Relaxed structures: Pd2Si

In Pd2Si, a fraction x of the Si atoms was replaced by Ge. Every composition used one cell of 9 atoms with 3 of these sites, and the atoms and the lattice relaxed.

Pd2Si (P-62m), relaxed in PBE (Quantum ESPRESSO):
{"group": "P-62m", "cell": {"a": 6.535, "c": 3.516}, "sites": [["Pd", "3f", 0, 0.606, 0], ["Pd", "3g", 0, 0.2647, 0.5], ["Si", "1a", 0, 0, 0], ["Si", "2d", "1/3", "2/3", 0.5]]}

Pd6Si2Ge (P-6), relaxed in PBE (Quantum ESPRESSO):
{"group": "P-6", "cell": {"a": 6.627, "c": 3.501}, "sites": [["Ge", "1e", "2/3", "1/3", 0], ["Pd", "3j", 0.2628, 0.0059, 0], ["Pd", "3k", 0.029, 0.6196, 0.5], ["Si", "1b", 0, 0, 0.5], ["Si", "1c", "1/3", "2/3", 0]]}

Pd2Ge (P-62m), relaxed in PBE (Quantum ESPRESSO):
{"group": "P-62m", "cell": {"a": 6.801, "c": 3.464}, "sites": [["Ge", "1b", 0, 0, 0.5], ["Ge", "2c", "1/3", "2/3", 0], ["Pd", "3f", 0, 0.2701, 0], ["Pd", "3g", 0, 0.6093, 0.5]]}
